Relaxed structures: BaMoSe3

In BaMoSe3, every Mo atom was replaced by Cr or W. Each began in the structure of BaMoSe3, and the atoms and the lattice relaxed within its symmetry.

BaMoSe3 (Pm-3m), unstable to distortion according to a learned potential, relaxed in PBEsol (our DFT code):
{"group": "Pm-3m", "cell": {"a": 4.979}, "sites": [["Ba", "1a", 0, 0, 0], ["Mo", "1b", 0.5, 0.5, 0.5], ["Se", "3c", 0, 0.5, 0.5]]}

BaMoSe3 (Pm-3m), unstable to distortion according to a learned potential, relaxed in AM05 (VASP):
{"group": "Pm-3m", "cell": {"a": 4.987}, "sites": [["Ba", "1a", 0, 0, 0], ["Mo", "1b", 0.5, 0.5, 0.5], ["Se", "3c", 0, 0.5, 0.5]]}

BaMoSe3 (Pm-3m), unstable to distortion according to a learned potential, relaxed in r2SCAN-L (VASP):
{"group": "Pm-3m", "cell": {"a": 5.05}, "sites": [["Ba", "1a", 0, 0, 0], ["Mo", "1b", 0.5, 0.5, 0.5], ["Se", "3c", 0, 0.5, 0.5]]}

BaCrSe3 (Pm-3m), spin-polarized, not the ground state, unstable to distortion according to a learned potential, relaxed in AM05 (VASP):
{"group": "Pm-3m", "cell": {"a": 4.931}, "sites": [["Ba", "1a", 0, 0, 0], ["Cr", "1b", 0.5, 0.5, 0.5], ["Se", "3c", 0, 0.5, 0.5]]}

BaCrSe3 (Pm-3m), spin-polarized, not the ground state, unstable to distortion according to a learned potential, relaxed in r2SCAN (VASP):
{"group": "Pm-3m", "cell": {"a": 5.016}, "sites": [["Ba", "1a", 0, 0, 0], ["Cr", "1b", 0.5, 0.5, 0.5], ["Se", "3c", 0, 0.5, 0.5]]}

BaCrSe3 (Pm-3m), spin-polarized, not the ground state, unstable to distortion according to a learned potential, relaxed in r2SCAN-L (VASP):
{"group": "Pm-3m", "cell": {"a": 5.012}, "sites": [["Ba", "1a", 0, 0, 0], ["Cr", "1b", 0.5, 0.5, 0.5], ["Se", "3c", 0, 0.5, 0.5]]}

BaWSe3 (Pm-3m), unstable to distortion according to a learned potential, relaxed in AM05 (VASP):
{"group": "Pm-3m", "cell": {"a": 4.986}, "sites": [["Ba", "1a", 0, 0, 0], ["Se", "3c", 0, 0.5, 0.5], ["W", "1b", 0.5, 0.5, 0.5]]}

BaWSe3 (Pm-3m), unstable to distortion according to a learned potential, relaxed in r2SCAN (VASP):
{"group": "Pm-3m", "cell": {"a": 5.031}, "sites": [["Ba", "1a", 0, 0, 0], ["Se", "3c", 0, 0.5, 0.5], ["W", "1b", 0.5, 0.5, 0.5]]}

BaWSe3 (Pm-3m), unstable to distortion according to a learned potential, relaxed in r2SCAN-L (VASP):
{"group": "Pm-3m", "cell": {"a": 5.042}, "sites": [["Ba", "1a", 0, 0, 0], ["Se", "3c", 0, 0.5, 0.5], ["W", "1b", 0.5, 0.5, 0.5]]}

BaCrSe3 (Pm-3m), held on the lattice of BaMoSe3, spin-polarized, relaxed in PBEsol (our DFT code):
{"group": "Pm-3m", "cell": {"a": 4.979}, "sites": [["Ba", "1a", 0, 0, 0], ["Cr", "1b", 0.5, 0.5, 0.5], ["Se", "3c", 0, 0.5, 0.5]]}

BaCrSe3 (Pm-3m), held on the lattice of BaMoSe3, spin-polarized, relaxed in AM05 (VASP):
{"group": "Pm-3m", "cell": {"a": 4.987}, "sites": [["Ba", "1a", 0, 0, 0], ["Cr", "1b", 0.5, 0.5, 0.5], ["Se", "3c", 0, 0.5, 0.5]]}

BaCrSe3 (Pm-3m), held on the lattice of BaMoSe3, spin-polarized, relaxed in r2SCAN (VASP):
{"group": "Pm-3m", "cell": {"a": 5.04}, "sites": [["Ba", "1a", 0, 0, 0], ["Cr", "1b", 0.5, 0.5, 0.5], ["Se", "3c", 0, 0.5, 0.5]]}

BaCrSe3 (Pm-3m), held on the lattice of BaMoSe3, spin-polarized, relaxed in r2SCAN-L (VASP):
{"group": "Pm-3m", "cell": {"a": 5.05}, "sites": [["Ba", "1a", 0, 0, 0], ["Cr", "1b", 0.5, 0.5, 0.5], ["Se", "3c", 0, 0.5, 0.5]]}
